Computed properties of Pb4S2SeTe (P4mm)

The starting structure is that of PbS (Fm-3m), with 1/4 of the S replaced by Se and 1/4 of the S replaced by Te in one ordered arrangement.

How was it computed?
We optimised the atoms and lattice with plane-wave r2SCAN in our DFT code, keeping the symmetry. We then ran the hybrid HSE06 (our DFT code) on the result. For comparison we relaxed it with PBEsol (Quantum ESPRESSO).

Computing times, on virtual CPUs of a shared AMD EPYC server
Method | k-points | One run
r2SCAN (our DFT code) | 6×6×2 | 51 s on 1 CPU
r2SCAN (GPAW) | 6×6×2 | not given
PBEsol (Quantum ESPRESSO) | 6×6×2 | not given
v2-sregTM (VASP) | 6×6×2 | not given
LAK (VASP) | 6×6×2 | not given
HSE06 (our DFT code) | 6×6×2 | 1.8 min on 2 CPUs
One run is the wall time to compute the 8-atom cell from scratch, at fixed geometry with those k-points, plus any analysis of its bands, orbitals and charges, which differs between methods.

Spin-orbit coupling is left out of the properties listed below, though the crystal holds Pb and Te. The formation energy's elemental references include the S8 molecule.

What does the calculation predict?
Property | Method and value
Band gap (eV) | r2SCAN gives 0.65, HSE06 gives 0.79, PBEsol gives 0.26
Formation energy (eV/atom) | r2SCAN gives −0.602, PBEsol gives −0.466
Volume per atom (Å³) | r2SCAN gives 29.96, PBEsol gives 28.58
Harmonic-mean electron mass (m_e) | r2SCAN gives 0.909, HSE06 gives 0.723
Harmonic-mean hole mass (m_e) | r2SCAN gives 0.35, HSE06 gives 0.31

In r2SCAN the gap is indirect; the valence edge is mainly Te p and Pb s. LAK in the program VASP disagrees on the band gap, giving 1.08 eV.

What is known of its stability?
The polar vibrations of monochalcogenides of Ge, Sn or Pb are sensitive to the pseudopotential, the basis and, with a narrow gap or none, the k-mesh. Under one functional, two programs can differ on them by tens of cm⁻¹, and even on whether the cell is stable, so a difference between methods needn't come from the functional. At 0 K, local-orbital LDA in the program CP2K finds it unstable, with imaginary vibration at the zone centre (down to 31i cm⁻¹).

Where are the atoms?
The crystal is tetragonal (P4mm). Its primitive cell in extended XYZ format, in Å:
8
Lattice="4.3653 0 0 0 4.3653 0 0 0 12.5791" pbc="T T T"
S 2.183 2.183 6.266
S 0 0 3.276
Se 2.183 2.183 0.212
Te 0 0 9.583
Pb 0 0 0.134
Pb 2.183 2.183 9.081
Pb 0 0 6.068
Pb 2.183 2.183 3.117